Computed properties of Ba2VS4 (P21/m)

The starting structure is a calculated one from the Alexandria database (agm005859964).

We optimised the atoms and lattice with plane-wave r2SCAN in VASP, keeping the symmetry. We then ran vdW-DF2 (VASP) on the result. For comparison we relaxed it with PBEsol (VASP) and the machine-learned potential PET-OMat-S.

Computing times, on virtual CPUs of a shared Intel Xeon server
Method | k-points | One run
r2SCAN (VASP) | 5×5×4 | 23 min on 16 CPUs
PBEsol (VASP) | 5×5×4 | 5.6 min on 16 CPUs
vdW-DF2 (VASP) | 5×5×4 | 9.3 min on 8 CPUs
HSE06 (VASP) | 3×3×2 | 21 min on 16 CPUs
PET-OMat-S | n/a | under 1 s on 1 CPU
One run is the wall time to compute the 14-atom cell from scratch, at fixed geometry with those k-points, plus any analysis of its bands, orbitals and charges, which differs between methods.

The formation energy's elemental references include the S8 molecule. vdW-DF2 is the second nonlocal van der Waals functional, made for molecules. The density of states is a broadened average over interpolated bands, and can be 20% or more from the value at the Fermi level itself. The spins were started parallel, and another order may lie lower. The k-mesh alone can make changes of about 3% in the density of states, so its trend here is hardly resolved.

Monoclinic, P21/m (No. 11), with a = 6.841 Å, b = 6.685 Å, c = 8.978 Å, β = 109.0°
S 2e (0.135, 1/4, 0.954), 2e (0.082, 1/4, 0.355), 4f (0.491, 0.003, 0.725)
V 2e (0.294, 1/4, 0.213)
Ba 2e (0.201, 3/4, 0.421), 2e (0.711, 1/4, 0.040)

At 0 K, PET-OMat-S finds no imaginary vibration in a supercell of 56 atoms.

Property | Method and value
Formation energy (eV/atom) | r2SCAN gives −1.900, PBEsol gives −1.638, PET-OMat-S gives −1.596
Spin moment per atom (μB) | r2SCAN gives 0.14, PBEsol gives 0.14, vdW-DF2 gives 0.14
Volume per atom (Å³) | r2SCAN gives 27.72, PBEsol gives 25.89, PET-OMat-S gives 28.47
Bulk modulus (GPa) | PET-OMat-S gives 27
Density of states within 0.4 eV of E_F (states/eV per atom) | r2SCAN gives 0.27, PBEsol gives 0.42, vdW-DF2 gives 0.39

It has no band gap in r2SCAN, and the states at the Fermi level are mainly V d. PBEsol+DMFT in the program w2dynamics has no result, as its self-consistent loop didn't settle.